Tetragonal Fe2CoNi4W from first principles

This crystal was built from Fe (Fm-3m) by replacing 25% of the Fe by W in an ordered pattern, then replacing 66.7% of the Fe by Ni in an ordered pattern, then making a 1 + 1 superlattice of W and Co (001) planes.

PBEsol: plane-wave DFT (our DFT code), gave the structure
HSE06: hybrid DFT (our DFT code), relaxed for itself
PET-OMat-S: machine-learned potential, relaxed for itself
TPSS: meta-GGA DFT (VASP), at the PBEsol geometry

Computing times, on virtual CPUs of a shared Intel Xeon server
Method | k-points | One run
PBEsol (our DFT code) | 10×10×5 | 2 min on 8 CPUs
TPSS (VASP) | 10×10×5 | not given
HSE12s (our DFT code) | 10×10×5 | 27 min on 16 CPUs
HSE06 (our DFT code) | 10×10×5 | 19 min on 16 CPUs
PET-OMat-S | n/a | under 1 s on 1 CPU
PBEsol+DMFT (w2dynamics) | 14×14×6 | not given
One run is the wall time to compute the 8-atom cell from scratch, at fixed geometry with those k-points, plus any analysis of its bands, orbitals and charges, which differs between methods. DMFT's k-points and times are for primitive cells, which can have fewer atoms, and one run covers its bands and all the iterations of its loop.

HSE06 tends to make a metal's bands too wide and its moments too large, so a GGA is often nearer to measurement. The density of states is a broadened average over interpolated bands, and can be 20% or more from the value at the Fermi level itself. The spins were started parallel, and another order may lie lower.

The crystal is tetragonal (P4/mmm). Its primitive cell in fractional coordinates:
a, b, c = 3.489, 3.489, 7.263 Å; α, β, γ = 90°, 90°, 90°
Co 0 0 0
W 0 0 0.5
Ni 0.5 0 0.2448
Ni 0.5 0 0.7552
Ni 0 0.5 0.2448
Ni 0 0.5 0.7552
Fe 0.5 0.5 0
Fe 0.5 0.5 0.5

Property | Method and value
Formation energy (eV/atom) | PBEsol gives −0.042, PET-OMat-S gives −0.018
Spin moment per atom (μB) | PBEsol gives 0.79, HSE06 gives 1.40, TPSS gives 0.81
Volume per atom (Å³) | PBEsol gives 11.05, PET-OMat-S gives 11.49
Bulk modulus (GPa) | PET-OMat-S gives 188
Density of states within 0.4 eV of E_F (states/eV per atom) | PBEsol gives 0.94, HSE06 gives 0.48, TPSS gives 0.85

It has no band gap in PBEsol, and the states at the Fermi level are mainly Ni d, Fe d and Co d. It has none in HSE12s or HSE06 either. Dynamical mean-field theory (PBEsol+DMFT in w2dynamics; U = 7.3 eV and J = 0.88 eV on Co d; U = 6.6 eV and J = 0.82 eV on Fe d; U = 8.5 eV and J = 0.93 eV on Ni d) describes the paramagnet at 600 K. Such results depend on U and J. The paramagnet is a bad metal, in which d electrons of Fe scatter too strongly to form quasiparticles, so it has no mass enhancement. It has unscreened d moments of up to 2.2 μB.

At 0 K, PET-OMat-S finds no imaginary vibration in a supercell of 32 atoms.